Crystal record: Ag2IrF6 (P-31m)

The starting structure is a calculated one, made by putting other elements into a structure from the Materials Project or the Crystallography Open Database and relaxing it with the learned potential PET-OMat.

How was it computed?
Our DFT code relaxed the cell in PBEsol, with our DFT code's soft PAW datasets, plane waves to 420 eV, Gaussian smearing of 0.1 eV. A copy was also relaxed with the machine-learned potential SevenNet-0 and r2SCAN (our DFT code).

Computing times, on virtual CPUs of a shared AMD EPYC server
Method | k-points | One run
PBEsol (our DFT code) | 7×7×6 | 35 s on 1 CPU
r2SCAN (our DFT code) | 7×7×6 | 36 s on 1 CPU
TASK (VASP) | 7×7×6 | not given
HSEsol (VASP) | 4×4×4 | not given
SevenNet-0 | n/a | under 1 s on 1 CPU
One run is the wall time to compute the 9-atom cell from scratch, at fixed geometry with those k-points, plus any analysis of its bands, orbitals and charges, which differs between methods.

PBEsol often misses the gap of magnetic compounds like this one. The density of states is a broadened average over interpolated bands, and can be 20% or more from the value at the Fermi level itself. Bulk Ag2IrF6 was computed with parallel spins. At its relaxed geometry under PBEsol, the lower of two antiparallel starts ends within 15 meV per magnetic atom, so the true order is left open.

Where are the atoms?
The crystal is trigonal (P-31m). Its primitive cell in POSCAR format:
Ag2IrF6
1.0
5.4558 0 0
-2.7279 4.7248 0
0 0 5.0856
F Ag Ir
6 2 1
Direct
0.2913 0 0.2772
0.7087 0 0.7228
0 0.2913 0.2772
0 0.7087 0.7228
0.7087 0.7087 0.2772
0.2913 0.2913 0.7228
0.3333 0.6667 0
0.6667 0.3333 0
0 0 0.5

What does the calculation predict?
Property | PBEsol | SevenNet-0 | r2SCAN
Formation energy (eV/atom) | −1.219 | −1.291 | −1.478
Spin moment per atom (μB) | 0.11 | n/a | 0.11
Volume per atom (Å³) | 14.57 | 15.41 | 14.70
Density of states within 0.4 eV of E_F (states/eV per atom) | 0.62 | n/a | 0.49

It has no band gap in PBEsol, and the states at the Fermi level are mainly Ir d and F p. Local-orbital LDA in the program SIESTA has no result, as it relaxes the crystal to another structure. The hybrid HSE06 in our DFT code has no result, as its electronic state failed the program's own checks.

What is known of its stability?
At 0 K, PBEsol finds it unstable against strain.